Crystal record: Ga6N2As3Sb (Pmm2)

Ga6N2As3Sb was modelled from Ga6P2As3Sb (Pmm2; itself made from GaP by substitution) by replacing P by N.

r2SCAN: meta-GGA DFT (our DFT code), gave the structure
PBEsol: plane-wave DFT (our DFT code), relaxed for itself
PET-OMat-S: machine-learned potential, relaxed for itself

Computing times, on virtual CPUs of a shared AMD EPYC server
Method | k-points | One run
r2SCAN (our DFT code) | 8×3×6 | 2.3 min on 1 CPU
r2SCAN (VASP) | 8×3×6 | not given
PBEsol (our DFT code) | 8×3×6 | 74 s on 1 CPU
TASK (VASP) | 8×3×6 | not given
r2SCAN+SOC (our DFT code) | 8×3×6 | 2.6 min on 2 CPUs
HSE06 (our DFT code) | 8×3×6 | 99 s on 6 CPUs
HSE12s (our DFT code) | 8×3×6 | 1.9 min on 6 CPUs
PET-OMat-S | n/a | under 1 s on 1 CPU
One run is the wall time to compute the 12-atom cell from scratch, at fixed geometry with those k-points, plus any analysis of its bands, orbitals and charges, which differs between methods.

The density of states is a broadened average over interpolated bands, and can be 20% or more from the value at the Fermi level itself.

Property | Method and value
Formation energy (eV/atom) | r2SCAN gives −0.229, PBEsol gives −0.152, PET-OMat-S gives −0.141
Volume per atom (Å³) | r2SCAN gives 19.08, PBEsol gives 18.93, PET-OMat-S gives 19.84
Bulk modulus (GPa) | PBEsol gives 83, PET-OMat-S gives 72
Density of states within 0.4 eV of E_F (states/eV per atom) | r2SCAN gives 0.07, PBEsol gives 0.10
Shear modulus (GPa) | PBEsol gives 45, PET-OMat-S gives 43
Debye temperature from elasticity (K) | PBEsol gives 347, PET-OMat-S gives 342

It has no band gap in r2SCAN. It has none in HSE06 or HSE12s either.

At 0 K, PBEsol finds no imaginary vibration at the zone centre.

data_Ga6N2As3Sb
_symmetry_space_group_name_H-M 'Pmm2'
_symmetry_Int_Tables_number 25
_cell_length_a 3.763
_cell_length_b 11.513
_cell_length_c 5.286
_cell_angle_alpha 90
_cell_angle_beta 90
_cell_angle_gamma 90
loop_
_atom_site_label
_atom_site_fract_x
_atom_site_fract_y
_atom_site_fract_z
N1 0 0.1461 0.755
Ga1 0 0.2846 0.973
Ga2 0.5 0.5 0.4305
Ga3 0.5 0.1545 0.5659
Ga4 0 0 0.9615
As1 0.5 0 0.2524
As2 0.5 0.3093 0.2531
Sb1 0 0.5 0.7616